Relaxed structures: In3PAs2

In In3PAs2, every In atom was replaced by Al or Ga. Each began in the structure of In3PAs2, and the atoms and the lattice relaxed within its symmetry.

Ga3PAs2 (I-4m2), held on the lattice of In3PAs2, relaxed in r2SCAN (VASP):
{"group": "I-4m2", "cell": {"a": 4.274, "c": 18.096}, "sites": [["As", "4e", 0, 0, 0.1648], ["Ga", "2d", 0, 0.5, 0.75], ["Ga", "4f", 0, 0.5, 0.0798], ["P", "2b", 0, 0, 0.5]]}

Ga3PAs2 (I-4m2), held on the lattice of In3PAs2, relaxed in PBEsol (VASP):
{"group": "I-4m2", "cell": {"a": 4.262, "c": 18.023}, "sites": [["As", "4e", 0, 0, 0.1647], ["Ga", "2d", 0, 0.5, 0.75], ["Ga", "4f", 0, 0.5, 0.0796], ["P", "2b", 0, 0, 0.5]]}

Ga3PAs2 (I-4m2), held on the lattice of In3PAs2, relaxed in LAK (VASP):
{"group": "I-4m2", "cell": {"a": 4.341, "c": 18.375}, "sites": [["As", "4e", 0, 0, 0.1645], ["Ga", "2d", 0, 0.5, 0.75], ["Ga", "4f", 0, 0.5, 0.0792], ["P", "2b", 0, 0, 0.5]]}

Ga3PAs2 (I-4m2), held on the lattice of In3PAs2, relaxed in LDA (CP2K):
{"group": "I-4m2", "cell": {"a": 4.231, "c": 17.9}, "sites": [["As", "4e", 0, 0, 0.1648], ["Ga", "2d", 0, 0.5, 0.75], ["Ga", "4f", 0, 0.5, 0.0797], ["P", "2b", 0, 0, 0.5]]}
